Relaxed structures: Ba2MgSn6

Films of Ba2MgSn6 with (10-10) faces were cut to different thicknesses. Each has the bulk's composition, and bare surfaces. Indices refer to the conventional cell of the ordered crystal (P-3m1). The in-plane lattice was held at the bulk's, and all atoms relaxed.

The (10-10) surface of Ba2MgSn6 (P-3m1), 6.0 Å film, relaxed in r2SCAN:
9
Lattice="7.0396 0 0 0 6.3709 0 0 0 17.3602" pbc="T T F"
Sn 3.52 2.19 6.431
Ba 0 1.05 6.817
Sn 1.758 4.186 7.581
Sn 5.281 4.186 7.581
Mg 3.52 0 8.68
Sn 1.758 2.185 9.779
Sn 5.281 2.185 9.779
Ba 0 5.321 10.543
Sn 3.52 4.181 10.929

The (10-10) surface of Ba2MgSn6 (P-3m1), 6.0 Å film, relaxed in PBEsol:
9
Lattice="6.9403 0 0 0 6.3004 0 0 0 17.3602" pbc="T T F"
Sn 3.47 2.14 6.463
Ba 0 1.035 6.849
Sn 1.701 4.145 7.583
Sn 5.239 4.145 7.583
Mg 3.47 0 8.68
Sn 1.701 2.155 9.777
Sn 5.239 2.155 9.777
Ba 0 5.265 10.511
Sn 3.47 4.16 10.898

The (10-10) surface of Ba2MgSn6 (P-3m1), 12.0 Å film, relaxed in r2SCAN:
18
Lattice="7.0396 0 0 0 6.3709 0 0 0 23.3711" pbc="T T F"
Sn 3.52 2.189 6.649
Ba 0 1.036 6.723
Sn 1.602 4.209 7.495
Sn 5.438 4.209 7.495
Mg 3.52 6.256 8.671
Sn 1.693 2.182 9.676
Sn 5.347 2.182 9.676
Ba 0 5.36 10.695
Sn 3.52 4.206 10.933
Sn 0 2.165 12.438
Ba 3.52 1.011 12.676
Sn 1.827 4.189 13.695
Sn 5.213 4.189 13.695
Mg 0 0.115 14.7
Sn 1.918 2.162 15.876
Sn 5.122 2.162 15.876
Ba 3.52 5.335 16.648
Sn 0 4.182 16.722

The (10-10) surface of Ba2MgSn6 (P-3m1), 12.0 Å film, relaxed in PBEsol:
18
Lattice="6.9403 0 0 0 6.3004 0 0 0 23.3711" pbc="T T F"
Sn 3.47 2.137 6.721
Ba 0 1.032 6.805
Sn 1.563 4.176 7.553
Sn 5.378 4.176 7.553
Mg 3.47 6.181 8.72
Sn 1.661 2.129 9.716
Sn 5.279 2.129 9.716
Ba 0 5.291 10.71
Sn 3.47 4.178 10.946
Sn 0 2.122 12.425
Ba 3.47 1.009 12.661
Sn 1.809 4.171 13.656
Sn 5.131 4.171 13.656
Mg 0 0.119 14.651
Sn 1.907 2.125 15.818
Sn 5.033 2.125 15.818
Sn 0 4.163 16.65
Ba 3.47 5.268 16.566

The (10-10) surface of Ba2MgSn6 (P-3m1), 18.0 Å film, relaxed in r2SCAN:
27
Lattice="7.0396 0 0 0 6.3709 0 0 0 29.3819" pbc="T T F"
Sn 3.52 2.235 6.537
Ba 0 1.04 6.625
Sn 1.597 4.224 7.419
Sn 5.442 4.224 7.419
Mg 3.52 6.307 8.569
Sn 1.666 2.21 9.604
Sn 5.373 2.21 9.604
Ba 0 5.397 10.593
Sn 3.52 4.255 10.83
Sn 0 2.187 12.486
Ba 3.52 1.051 12.648
Sn 1.884 4.218 13.575
Sn 5.156 4.218 13.575
Mg 0 0 14.691
Sn 1.884 2.153 15.807
Sn 5.156 2.153 15.807
Ba 3.52 5.319 16.734
Sn 0 4.184 16.896
Sn 3.52 2.116 18.552
Ba 0 0.974 18.789
Sn 1.666 4.161 19.778
Sn 5.373 4.161 19.778
Mg 3.52 0.064 20.812
Sn 1.597 2.146 21.963
Sn 5.442 2.146 21.963
Sn 3.52 4.136 22.845
Ba 0 5.331 22.757

The (10-10) surface of Ba2MgSn6 (P-3m1), 18.0 Å film, relaxed in PBEsol:
27
Lattice="6.9403 0 0 0 6.3004 0 0 0 29.3819" pbc="T T F"
Sn 3.47 2.193 6.652
Ba 0 1.044 6.76
Sn 1.563 4.198 7.524
Sn 5.377 4.198 7.524
Mg 3.47 6.241 8.659
Sn 1.638 2.168 9.694
Sn 5.302 2.168 9.694
Ba 0 5.33 10.656
Sn 3.47 4.234 10.883
Sn 0 2.142 12.508
Ba 3.47 1.051 12.68
Sn 1.864 4.192 13.59
Sn 5.077 4.192 13.59
Mg 0 0 14.691
Sn 1.864 2.108 15.792
Sn 5.077 2.108 15.792
Ba 3.47 5.249 16.702
Sn 0 4.158 16.873
Sn 3.47 2.066 18.499
Ba 0 0.971 18.726
Sn 1.638 4.132 19.688
Sn 5.302 4.132 19.688
Mg 3.47 0.06 20.723
Sn 1.563 2.102 21.858
Sn 5.377 2.102 21.858
Ba 0 5.256 22.622
Sn 3.47 4.108 22.73
